Computed properties of Sc2Pt2In (P4/mbm)

The starting structure is a calculated one from the Alexandria database (agm002183983).

We optimised the atoms and lattice with plane-wave r2SCAN in our DFT code, keeping the symmetry. We then ran the hybrid HSE06 (our DFT code) on the result. For comparison we relaxed it with PBEsol (our DFT code) and the machine-learned potential PET-OMat-S.

Computing times, on virtual CPUs of a shared AMD EPYC server
Method | k-points | One run
r2SCAN (our DFT code) | 4×4×9 | 46 s on 1 CPU
r2SCAN (VASP) | 4×4×9 | not given
PBEsol (our DFT code) | 4×4×9 | 32 s on 1 CPU
HSE06 (our DFT code) | 4×4×9 | 71 s on 6 CPUs
PET-OMat-S | n/a | under 1 s on 1 CPU
One run is the wall time to compute the 10-atom cell from scratch, at fixed geometry with those k-points, plus any analysis of its bands, orbitals and charges, which differs between methods.

HSE06 tends to make a metal's bands too wide and its moments too large, so a GGA is often nearer to measurement. The density of states is a broadened average over interpolated bands, and can be 20% or more from the value at the Fermi level itself.

The crystal is tetragonal (P4/mbm). Its primitive cell in POSCAR format:
Sc2Pt2In
1.0
7.5476 0 0
0 7.5476 0
0 0 3.3419
Sc In Pt
4 2 4
Direct
0.1655 0.6655 0
0.8345 0.3345 0
0.3345 0.1655 0
0.6655 0.8345 0
0 0 0.5
0.5 0.5 0.5
0.3674 0.8674 0.5
0.6326 0.1326 0.5
0.1326 0.3674 0.5
0.8674 0.6326 0.5

Property | r2SCAN | HSE06 | PBEsol | PET-OMat-S
Formation energy (eV/atom) | −1.157 | n/a | −1.048 | −1.046
Volume per atom (Å³) | 19.04 | n/a | 18.59 | 19.45
Bulk modulus (GPa) | n/a | n/a | 128 | 111
Density of states at E_F (states/eV per atom) | 0.54 | 0.43 | 0.57 | n/a
Shear modulus (GPa) | n/a | n/a | 44 | 39
Debye temperature from elasticity (K) | n/a | n/a | 258 | 243
Highest phonon at Γ (cm⁻¹) | n/a | n/a | 276 | 264

It has no band gap in r2SCAN. It has none in HSE06 either. With 5×5×12 k-points in place of 4×4×9, r2SCAN gives a density of states at E_F of 0.63 states/eV per atom.

At 0 K, PBEsol finds a vibration that is very soft or unstable.